Relaxed structures: EuCu3Mn4O12

In EuCu3Mn4O12, one Mn atom in 8 was replaced by Cr or Fe. All runs used one cell of 40 atoms, in which the atoms and the lattice relaxed.

EuCu3Mn4O12 (Im-3), spin-polarized, not the ground state, relaxed in PBEsol:
{"group": "Im-3", "cell": {"a": 7.187}, "sites": [["Cu", "6b", 0, 0, 0.5], ["Eu", "2a", 0, 0, 0], ["Mn", "8c", 0.25, 0.25, 0.25], ["O", "24g", 0, 0.1797, 0.3014]]}

Cr substituting for Mn in EuCu3Mn4O12 (Im-3), 1 in 8, spin-polarized, not the ground state, relaxed in PBEsol:
{"group": "R-3", "cell": {"a": 10.167, "c": 12.459}, "sites": [["Cr", "3a", 0, 0, 0], ["Cu", "18f", 0.0002, 0.4995, 0.2495], ["Eu", "6c", 0, 0, 0.25], ["Mn", "3b", 0, 0, 0.5], ["Mn", "9d", 0, 0.5, 0.5], ["Mn", "9e", 0, 0.5, 0], ["O", "18f", 0.0194, 0.1602, 0.4104], ["O", "18f", 0.0196, 0.161, 0.9089], ["O", "18f", 0.0406, 0.2614, 0.7091], ["O", "18f", 0.0407, 0.2607, 0.2097]]}

Fe substituting for Mn in EuCu3Mn4O12 (Im-3), 1 in 8, spin-polarized, not the ground state, relaxed in PBEsol:
{"group": "R-3", "cell": {"a": 10.151, "c": 12.409}, "sites": [["Cu", "18f", 0.0008, 0.5006, 0.7496], ["Eu", "6c", 0, 0, 0.2485], ["Fe", "3a", 0, 0, 0], ["Mn", "3b", 0, 0, 0.5], ["Mn", "9d", 0, 0.5, 0.5], ["Mn", "9e", 0, 0.5, 0], ["O", "18f", 0.0188, 0.1603, 0.4103], ["O", "18f", 0.02, 0.1608, 0.911], ["O", "18f", 0.0402, 0.2606, 0.7093], ["O", "18f", 0.0409, 0.2609, 0.2091]]}
